Relaxed structures: NiAgCu2Al6

Films of NiAgCu2Al6 with (11-20) faces were cut to different thicknesses. Each has the bulk's composition, and bare surfaces. Indices refer to the conventional cell of the ordered crystal (P3m1). The in-plane lattice was held at the bulk's, and all atoms relaxed.

The (11-20) surface of NiAgCu2Al6 (P3m1), 4.1 Å film, relaxed in r2SCAN:
20
Lattice="10.0431 0 0 0 7.1865 0 0 0 15.0736" pbc="T T F"
Ag 0.762 3.554 6.236
Al 5.09 1.229 6.432
Al 9.88 1.051 6.461
Cu 5.765 3.668 6.515
Cu 4.313 5.983 6.516
Al 3.334 3.647 6.614
Al 1.745 5.994 6.58
Al 6.828 5.991 6.572
Al 8.226 3.683 6.65
Ni 9.294 5.923 6.67
Al 8.226 0.09 8.424
Ni 9.294 2.33 8.404
Al 3.334 0.054 8.459
Al 1.745 2.401 8.493
Al 6.828 2.398 8.501
Cu 5.765 0.075 8.558
Cu 4.313 2.39 8.557
Al 9.88 4.644 8.612
Al 5.09 4.823 8.642
Ag 0.762 7.148 8.838

The (11-20) surface of NiAgCu2Al6 (P3m1), 4.1 Å film, relaxed in PBEsol:
20
Lattice="10.0245 0 0 0 7.1736 0 0 0 15.0736" pbc="T T F"
Ag 0.754 3.553 6.26
Al 9.85 1.052 6.442
Al 5.089 1.229 6.419
Cu 5.749 3.669 6.52
Cu 4.314 5.966 6.522
Al 3.32 3.637 6.608
Al 8.208 3.666 6.635
Al 1.746 5.985 6.572
Al 6.823 5.987 6.56
Ni 9.281 5.907 6.672
Al 8.208 0.08 8.439
Ni 9.281 2.32 8.402
Al 3.32 0.05 8.466
Al 1.746 2.398 8.501
Al 6.823 2.401 8.514
Cu 5.749 0.082 8.554
Cu 4.314 2.379 8.551
Al 9.85 4.639 8.631
Al 5.089 4.815 8.655
Ag 0.754 7.14 8.813

The (11-20) surface of NiAgCu2Al6 (P3m1), 4.1 Å film, relaxed in r2SCAN+rVV10:
20
Lattice="10.024 0 0 0 7.1688 0 0 0 15.0736" pbc="T T F"
Ag 0.759 3.548 6.248
Al 5.083 1.227 6.427
Al 9.848 1.051 6.453
Cu 5.754 3.661 6.519
Cu 4.309 5.966 6.52
Al 3.327 3.635 6.611
Al 8.21 3.667 6.642
Al 1.745 5.983 6.573
Al 6.819 5.979 6.566
Ni 9.279 5.907 6.67
Al 8.21 0.083 8.432
Ni 9.279 2.322 8.404
Al 3.327 0.051 8.463
Al 1.745 2.398 8.501
Al 6.819 2.395 8.508
Cu 5.754 0.076 8.554
Cu 4.309 2.382 8.554
Al 9.848 4.635 8.621
Al 5.083 4.811 8.646
Ag 0.759 7.133 8.825

The (11-20) surface of NiAgCu2Al6 (P3m1), 6.2 Å film, relaxed in r2SCAN:
30
Lattice="10.0431 0 0 0 7.1865 0 0 0 17.1471" pbc="T T F"
Al 9.571 1.108 6.406
Al 5.06 1.222 6.384
Ag 0.775 3.536 6.388
Al 1.777 5.989 6.414
Al 3.37 3.644 6.526
Cu 4.34 6.008 6.543
Al 6.866 6.011 6.482
Cu 5.792 3.62 6.562
Al 8.241 3.672 6.577
Ni 9.301 5.957 6.625
Ag 0.829 0.042 8.574
Al 3.355 0.007 8.574
Cu 5.795 0.066 8.574
Ni 9.305 2.322 8.574
Al 1.847 2.435 8.574
Cu 4.353 2.362 8.574
Al 6.878 2.367 8.574
Al 9.801 4.729 8.574
Al 5.116 4.822 8.574
Al 8.248 7.115 8.574
Ni 9.301 5.957 10.523
Al 3.37 3.644 10.621
Cu 5.792 3.62 10.585
Al 8.241 3.672 10.57
Cu 4.34 6.008 10.604
Al 9.571 1.108 10.741
Al 1.777 5.989 10.733
Al 6.866 6.011 10.665
Al 5.06 1.222 10.763
Ag 0.775 3.536 10.759

The (11-20) surface of NiAgCu2Al6 (P3m1), 6.2 Å film, relaxed in PBEsol:
30
Lattice="10.0245 0 0 0 7.1736 0 0 0 17.1471" pbc="T T F"
Al 9.561 1.111 6.4
Al 5.057 1.217 6.379
Ag 0.766 3.529 6.39
Al 1.773 5.983 6.42
Al 3.352 3.633 6.532
Cu 4.334 5.989 6.544
Al 6.853 6.013 6.468
Cu 5.776 3.618 6.556
Al 8.222 3.672 6.589
Ni 9.288 5.943 6.626
Ag 0.813 0.049 8.574
Cu 5.775 0.068 8.574
Cu 4.351 2.35 8.574
Ni 9.29 2.318 8.574
Al 1.84 2.431 8.574
Al 6.865 2.358 8.574
Al 9.818 4.72 8.574
Al 5.121 4.811 8.574
Al 8.227 7.089 8.574
Al 3.34 7.169 8.574
Ni 9.288 5.943 10.521
Al 3.352 3.633 10.615
Cu 5.776 3.618 10.591
Al 8.222 3.672 10.558
Cu 4.334 5.989 10.603
Al 9.561 1.111 10.747
Al 1.773 5.983 10.728
Al 6.853 6.013 10.679
Al 5.057 1.217 10.768
Ag 0.766 3.529 10.757

The (11-20) surface of NiAgCu2Al6 (P3m1), 6.2 Å film, relaxed in r2SCAN+rVV10:
30
Lattice="10.024 0 0 0 7.1688 0 0 0 17.1471" pbc="T T F"
Al 9.557 1.105 6.403
Al 5.05 1.219 6.38
Ag 0.772 3.528 6.398
Al 1.775 5.98 6.411
Al 3.362 3.63 6.522
Cu 4.333 5.991 6.547
Al 6.853 6.001 6.479
Cu 5.779 3.613 6.566
Al 8.223 3.661 6.574
Ni 9.285 5.94 6.627
Ag 0.823 0.041 8.574
Al 3.347 0.005 8.574
Cu 5.782 0.068 8.574
Ni 9.289 2.315 8.574
Al 1.846 2.429 8.574
Cu 4.348 2.354 8.574
Al 6.865 2.363 8.574
Al 9.782 4.716 8.574
Al 5.105 4.81 8.574
Al 8.231 7.096 8.574
Ni 9.285 5.94 10.521
Al 3.362 3.63 10.625
Cu 5.779 3.613 10.581
Al 8.223 3.661 10.573
Cu 4.333 5.991 10.6
Al 9.557 1.105 10.744
Ag 0.772 3.528 10.75
Al 1.775 5.98 10.736
Al 6.853 6.001 10.668
Al 5.05 1.219 10.767

The (11-20) surface of NiAgCu2Al6 (P3m1), 8.3 Å film, relaxed in r2SCAN:
40
Lattice="10.0431 0 0 0 7.1865 0 0 0 19.2207" pbc="T T F"
Al 9.615 1.119 6.399
Al 5.081 1.214 6.384
Ag 0.759 3.559 6.358
Al 1.767 5.997 6.415
Al 3.377 3.641 6.481
Cu 5.789 3.611 6.533
Al 8.235 3.664 6.471
Cu 4.341 6.006 6.518
Al 6.856 6.022 6.468
Ni 9.296 5.969 6.62
Al 1.848 2.406 8.453
Al 6.886 2.4 8.511
Al 5.091 4.815 8.539
Al 3.364 7.183 8.52
Cu 5.802 0.047 8.62
Ni 9.303 2.339 8.588
Cu 4.348 2.382 8.606
Al 9.64 4.739 8.558
Ag 0.829 7.177 8.639
Al 8.248 7.156 8.551
Ag 0.829 3.583 10.582
Cu 5.802 3.64 10.601
Ni 9.303 5.932 10.633
Cu 4.348 5.975 10.615
Al 9.64 1.146 10.663
Al 5.091 1.222 10.681
Al 3.364 3.59 10.7
Al 8.248 3.563 10.67
Al 6.886 5.993 10.71
Al 1.848 5.999 10.767
Ni 9.296 2.376 12.6
Al 3.377 0.048 12.74
Cu 5.789 0.018 12.688
Al 8.235 0.071 12.75
Cu 4.341 2.413 12.703
Al 1.767 2.404 12.805
Al 6.856 2.428 12.753
Al 9.615 4.712 12.822
Al 5.081 4.807 12.836
Ag 0.759 7.152 12.862

The (11-20) surface of NiAgCu2Al6 (P3m1), 8.3 Å film, relaxed in PBEsol:
40
Lattice="10.0245 0 0 0 7.1736 0 0 0 19.2207" pbc="T T F"
Al 9.597 1.12 6.393
Al 5.073 1.213 6.375
Ag 0.752 3.553 6.375
Al 1.762 5.99 6.422
Al 3.36 3.634 6.486
Cu 5.773 3.611 6.532
Al 8.217 3.659 6.468
Cu 4.336 5.991 6.523
Al 6.847 6.021 6.461
Ni 9.281 5.956 6.622
Al 1.844 2.402 8.465
Al 6.876 2.397 8.511
Al 5.093 4.807 8.543
Al 3.352 7.164 8.529
Cu 5.783 0.05 8.614
Ni 9.292 2.33 8.588
Cu 4.35 2.374 8.602
Al 9.637 4.728 8.56
Al 8.227 7.138 8.556
Ag 0.817 7.164 8.633
Ag 0.817 3.577 10.588
Cu 5.783 3.637 10.606
Ni 9.292 5.917 10.632
Cu 4.35 5.96 10.618
Al 9.637 1.141 10.661
Al 5.093 1.22 10.677
Al 3.352 3.577 10.692
Al 8.227 3.551 10.665
Al 6.876 5.984 10.71
Al 1.844 5.988 10.755
Ni 9.281 2.369 12.598
Al 3.36 0.047 12.734
Cu 5.773 0.024 12.689
Cu 4.336 2.405 12.698
Al 8.217 0.072 12.753
Al 1.762 2.403 12.799
Al 6.847 2.434 12.759
Al 9.597 4.707 12.828
Al 5.073 4.8 12.846
Ag 0.752 7.14 12.846

The (11-20) surface of NiAgCu2Al6 (P3m1), 8.3 Å film, relaxed in r2SCAN+rVV10:
40
Lattice="10.024 0 0 0 7.1688 0 0 0 19.2207" pbc="T T F"
Al 9.6 1.116 6.399
Al 5.069 1.212 6.383
Ag 0.756 3.553 6.373
Al 1.765 5.988 6.416
Al 3.368 3.631 6.483
Cu 5.777 3.605 6.54
Al 8.217 3.653 6.472
Cu 4.334 5.99 6.526
Al 6.844 6.009 6.467
Ni 9.28 5.953 6.624
Al 1.846 2.399 8.459
Al 6.873 2.395 8.515
Al 5.082 4.803 8.543
Al 3.356 7.163 8.526
Cu 5.789 0.048 8.618
Ni 9.287 2.332 8.588
Cu 4.342 2.375 8.606
Al 9.624 4.727 8.56
Al 8.231 7.138 8.552
Ag 0.824 7.158 8.639
Ag 0.824 3.574 10.581
Cu 5.789 3.632 10.602
Ni 9.287 5.916 10.632
Cu 4.342 5.959 10.615
Al 9.624 1.142 10.66
Al 5.082 1.219 10.677
Al 3.356 3.579 10.695
Al 8.231 3.554 10.669
Al 6.873 5.98 10.705
Al 1.846 5.984 10.761
Ni 9.28 2.368 12.596
Al 3.368 0.047 12.737
Cu 5.777 0.02 12.681
Al 8.217 0.068 12.749
Cu 4.334 2.406 12.695
Al 1.765 2.404 12.805
Al 6.844 2.425 12.754
Al 9.6 4.7 12.822
Al 5.069 4.796 12.838
Ag 0.756 7.137 12.847
